Monoclinic PbSn4O9 from first principles

PbSn4O9 was modelled from PbGe4O9 (C2) by replacing Ge by Sn.

We optimised the atoms and lattice with plane-wave HSE06, keeping the symmetry. For comparison we relaxed it with r2SCAN and the machine-learned potential MACE-MPA-0.

Computing times, on virtual CPUs of a shared AMD EPYC server
Method | k-points | One run
HSE06 | 3×3×4 | 1.7 min on 2 CPUs
r2SCAN | 4×4×6 | 2 min on 1 CPU
r2SCAN+rVV10 | 4×4×6 | 86 s on 1 CPU
DD-PBE0 | 3×3×3 | 2.1 min on 1 CPU
MACE-MPA-0 | n/a | under 1 s on 1 CPU
One run is the wall time to compute the 14-atom cell from scratch, at fixed geometry with those k-points, plus any analysis of its bands, orbitals and charges, which differs between methods. One run of DD-PBE0 leaves out the run for its permittivity. Semilocal runs correct the energies, forces and stresses of HSE06 for a coarse k-mesh, and a single run's time leaves them out.

Spin-orbit coupling is left out of the properties listed below, though the crystal holds Pb. The HSE06 k-mesh is coarse, which can put its gap about 0.05 eV off.

The crystal is monoclinic (C2). Its primitive cell in fractional coordinates:
a, b, c = 7.073, 7.073, 5.315 Å; α, β, γ = 104.51°, 104.51°, 112.06°
O 0.7559 0.2441 0
O 0.2733 0.9199 0.8498
O 0.0801 0.7267 0.1502
O 0.5828 0.7242 0.9048
O 0.2758 0.4172 0.0952
O 0.7792 0.6261 0.5258
O 0.3739 0.2208 0.4742
O 0.5168 0.8491 0.4303
O 0.1509 0.4832 0.5697
Sn 0.3153 0.6847 0
Sn 0.4644 0.5356 0.5
Sn 0.9321 0.5268 0.3144
Sn 0.4732 0.0679 0.6856
Pb 0.0074 0.9926 0

Pb has 7 O at 2.39 to 2.95 Å.

Property | HSE06 | r2SCAN | MACE-MPA-0
Band gap (eV) | 3.70 | 2.75 | n/a
Formation energy (eV/atom) | −1.437 | −1.599 | −1.605
Volume per atom (Å³) | 15.73 | 15.66 | 16.10
Harmonic-mean electron mass (m_e) | n/a | 1.413 | n/a
Harmonic-mean hole mass (m_e) | n/a | 2.06 | n/a
Highest TO phonon at Γ (cm⁻¹) | 840 | 823 | 739

In HSE06 the gap is indirect.

At 0 K, HSE06 finds no imaginary vibration at the zone centre, though PBEsol in a DFT program finds it unstable against strain.